Cubic LaNiBi from first principles

The starting structure is a calculated one from the Open Quantum Materials Database.

r2SCAN: meta-GGA DFT (our DFT code), gave the structure
HSE06: hybrid DFT (our DFT code), at the r2SCAN geometry
PBEsol: plane-wave DFT (VASP), relaxed for itself
PET-OMat-S: machine-learned potential, relaxed for itself

Computing times, on virtual CPUs of a shared AMD EPYC server
Method | k-points | One run
r2SCAN (our DFT code) | 8×8×8 | 20 s on 1 CPU
PBEsol (VASP) | 8×8×8 | not given
rMS-RPBEl (VASP) | 8×8×8 | not given
r2SCAN+rVV10 (our DFT code) | 8×8×8 | 12 s on 1 CPU
HSE06 (our DFT code) | 3×3×3 | 15 s on 1 CPU
HSEsol (our DFT code) | 3×3×3 | 16 s on 1 CPU
PET-OMat-S | n/a | under 1 s on 1 CPU
PBEsol+DMFT (w2dynamics) | 8×8×8 | not given
One run is the wall time to compute the 3-atom cell from scratch, at fixed geometry with those k-points, plus any analysis of its bands, orbitals and charges, which differs between methods. Semilocal runs correct the energies, forces and stresses of HSE06 (our DFT code) and HSEsol (our DFT code) for a coarse k-mesh, and a single run's time leaves them out. DMFT's k-points and times are for primitive cells, which can have fewer atoms, and one run covers its bands and all the iterations of its loop.

The properties listed below are for a state with no moment on Ni. Spin-orbit coupling is left out of the properties listed below, though the crystal holds Bi. The HSE06 k-mesh is coarse, which can put its gap about 0.1 eV off.

data_LaNiBi
_symmetry_space_group_name_H-M 'F-43m'
_symmetry_Int_Tables_number 216
_cell_length_a 6.706
_cell_length_b 6.706
_cell_length_c 6.706
_cell_angle_alpha 90
_cell_angle_beta 90
_cell_angle_gamma 90
loop_
_atom_site_label
_atom_site_fract_x
_atom_site_fract_y
_atom_site_fract_z
Ni1 0.25 0.25 0.25
La1 0 0 0
Bi1 0 0 0.5

Band gap (eV): r2SCAN gives 0.50, HSE06 gives 0.59, PBEsol gives 0.39
Formation energy (eV/atom): r2SCAN gives −0.761, PBEsol gives −0.714, PET-OMat-S gives −0.671
Volume per atom (Å³): r2SCAN gives 25.13, PBEsol gives 24.25, PET-OMat-S gives 25.45
Bulk modulus (GPa): PET-OMat-S gives 66
Harmonic-mean electron mass (m_e): r2SCAN gives 0.536, HSE06 gives 0.432
Harmonic-mean hole mass (m_e): r2SCAN gives 0.17, HSE06 gives 0.17
Shear modulus (GPa): PET-OMat-S gives 37
Debye temperature from elasticity (K): PET-OMat-S gives 231

In r2SCAN the gap is indirect; the conduction edge is mainly Ni d and La d. BLYP in our DFT code disagrees on the band gap, giving 0.07 eV. r2SCAN in the program GPAW has no result, as it didn't converge within the allowed steps. Dynamical mean-field theory (PBEsol+DMFT in w2dynamics; U = 8.5 eV and J = 0.93 eV on Ni d; no 4f states) describes the paramagnet at 600 K. Such results depend on U and J, and a gap is typically 0.6 eV off. The paramagnet is an insulator, whose states are 61% Ni d just below the gap and 28% just above. It has a gap of about 0.3 eV and no large unscreened d moment.

At 0 K, PBEsol in our DFT code finds no imaginary vibration at the zone centre.